Relaxed structures: Ir4SiGe3

One point defect at a time was put into Ir4SiGe3: Ge-on-Si antisite; Si-on-Ge antisite; Ir-on-Ge antisite. The perfect cell has 32 atoms. Its lattice was held, and the atoms relaxed.

Ir4SiGe3 (R3), relaxed in r2SCAN:
{"group": "R3", "cell": {"a": 6.891, "c": 8.297}, "sites": [["Ge", "9b", 0.1098, 0.3922, 0.0536], ["Ir", "3a", 0, 0, 0.1622], ["Ir", "9b", 0.0529, 0.6045, 0.28], ["Si", "3a", 0, 0, 0.837]]}

A neutral Ge-on-Si antisite in Ir4SiGe3 (R3), 32-atom cell, relaxed in r2SCAN:
{"group": "R3", "cell": {"a": 13.782, "c": 8.297}, "sites": [["Ge", "3a", 0, 0, 0.8353], ["Ge", "9b", 0.0247, 0.3874, 0.3866], ["Ge", "9b", 0.0263, 0.888, 0.3866], ["Ge", "9b", 0.0305, 0.8082, 0.7203], ["Ge", "9b", 0.192, 0.7215, 0.7217], ["Ir", "3a", 0, 0, 0.1607], ["Ir", "9b", 0.0569, 0.6922, 0.9485], ["Ir", "9b", 0.0599, 0.199, 0.9486], ["Ir", "9b", 0.1359, 0.4445, 0.9461], ["Ir", "9b", 0.1434, 0.0328, 0.6086], ["Ir", "9b", 0.1674, 0.3353, 0.497], ["Si", "9b", 0.1657, 0.8323, 0.1708]]}

A neutral Ge-on-Si antisite in Ir4SiGe3 (R3), 32-atom cell, relaxed in PBEsol:
{"group": "R3", "cell": {"a": 13.741, "c": 8.272}, "sites": [["Ge", "3a", 0, 0, 0.1636], ["Ge", "9b", 0.0537, 0.3573, 0.9471], ["Ge", "9b", 0.0545, 0.858, 0.9454], ["Ge", "9b", 0.1377, 0.1125, 0.6138], ["Ge", "9b", 0.1425, 0.6976, 0.9469], ["Ir", "3a", 0, 0, 0.8411], ["Ir", "9b", 0.002, 0.5008, 0.8386], ["Ir", "9b", 0.0253, 0.2213, 0.7199], ["Ir", "9b", 0.0263, 0.7228, 0.7172], ["Ir", "9b", 0.0309, 0.1424, 0.3905], ["Ir", "9b", 0.1929, 0.4671, 0.7174], ["Si", "9b", 0.0003, 0.5011, 0.1616]]}

A neutral Si-on-Ge antisite in Ir4SiGe3 (R3), 32-atom cell, relaxed in r2SCAN:
32
Lattice="0 0 -8.2969 0 7.9568 2.7656 6.8908 3.9784 -2.7656" pbc="T T T"
Ge 2.835 3.631 -8.74
Ge 5.758 6.629 -8.737
Ge 6.302 9.602 -8.747
Ir 5.145 4.35 -7.867
Si 0 0.002 -6.935
Si 3.428 5.973 -6.945
Ir 6.881 7.962 -6.875
Ge 1.707 3.67 -5.978
Ge 6.296 5.608 -5.983
Ge 2.324 8.603 -5.976
Ge 5.169 9.643 -5.979
Ir 3.984 4.281 -5.094
Ir 1.724 6.328 -5.071
Ir 4.619 7.26 -5.102
Ir 1.194 1.27 -5.035
Ir 3.444 9.931 -4.105
Ge 2.329 4.627 -3.203
Ge 5.165 5.655 -3.209
Ge 2.86 7.602 -3.202
Ge 5.775 10.608 -3.221
Ir 1.725 2.354 -2.318
Ir 4.64 3.297 -2.33
Ir 0.562 6.31 -2.299
Ir 5.202 8.321 -2.338
Si 0.011 3.984 -1.418
Si 3.439 9.934 -1.414
Ir 3.417 5.997 -1.332
Si 1.725 7.654 -0.447
Ir 1.186 5.33 0.43
Ir 3.93 8.274 0.419
Ir 0.541 2.294 0.463
Ir 0.045 7.959 1.371

A neutral Si-on-Ge antisite in Ir4SiGe3 (R3), 32-atom cell, relaxed in PBEsol:
32
Lattice="0 0 -8.2716 0 7.9333 2.7572 6.8704 3.9666 -2.7572" pbc="T T T"
Ge 2.82 3.615 -8.711
Ge 5.751 6.604 -8.706
Ge 6.273 9.568 -8.716
Ir 5.129 4.32 -7.851
Si 0 0.002 -6.923
Si 3.419 5.954 -6.93
Ir 6.86 7.939 -6.835
Ge 1.701 3.669 -5.956
Ge 6.268 5.586 -5.961
Ge 2.326 8.573 -5.954
Ge 5.152 9.625 -5.959
Ir 3.989 4.277 -5.087
Ir 1.717 6.291 -5.061
Ir 4.59 7.248 -5.094
Ir 1.175 1.276 -5.027
Ir 3.434 9.901 -4.074
Ge 2.331 4.609 -3.191
Ge 5.152 5.649 -3.196
Ge 2.844 7.575 -3.189
Ge 5.765 10.572 -3.207
Ir 1.719 2.329 -2.318
Ir 4.611 3.298 -2.331
Ir 0.572 6.299 -2.298
Ir 5.187 8.279 -2.338
Si 0.01 3.972 -1.42
Si 3.43 9.905 -1.418
Ir 3.408 5.98 -1.313
Si 1.719 7.64 -0.443
Ir 1.17 5.323 0.424
Ir 3.934 8.257 0.412
Ir 0.557 2.297 0.456
Ir 0.044 7.936 1.386

A neutral Ir-on-Ge antisite in Ir4SiGe3 (R3), 32-atom cell, relaxed in r2SCAN:
32
Lattice="0 0 -8.2969 0 7.9568 2.7656 6.8908 3.9784 -2.7656" pbc="T T T"
Ge 5.792 6.52 -8.762
Ge 2.899 3.535 -8.647
Ir 5.308 4.173 -7.973
Ir 4.296 8.231 -7.793
Si 3.249 6.169 -7.1
Ir 3.687 2.232 -6.474
Ge 2.189 8.52 -6.2
Ge 6.464 5.482 -6.054
Ge 1.806 3.728 -5.973
Ge 5.208 9.671 -5.932
Ir 4.094 4.82 -5.357
Ir 1.111 1.443 -5.276
Ir 1.603 6.317 -5.119
Ir 4.306 7.64 -4.945
Si 6.83 7.949 -4.199
Si 0.049 7.984 -4.216
Ir 0.037 3.893 -4.04
Ir 6.662 3.987 -3.937
Ge 2.391 4.593 -3.309
Ge 5.076 5.745 -3.266
Ge 6.005 10.634 -3.153
Ge 2.73 7.623 -3.042
Ir 4.427 3.198 -2.383
Ir 0.6 6.145 -2.357
Ir 1.692 2.405 -2.271
Ir 5.184 8.202 -2.296
Ir 3.501 5.795 -1.375
Si 3.34 9.635 -1.243
Ge 6.26 9.571 -0.451
Ir 1.765 7.669 -0.405
Ir 0.547 2.318 0.352
Ir 1.145 5.137 0.443
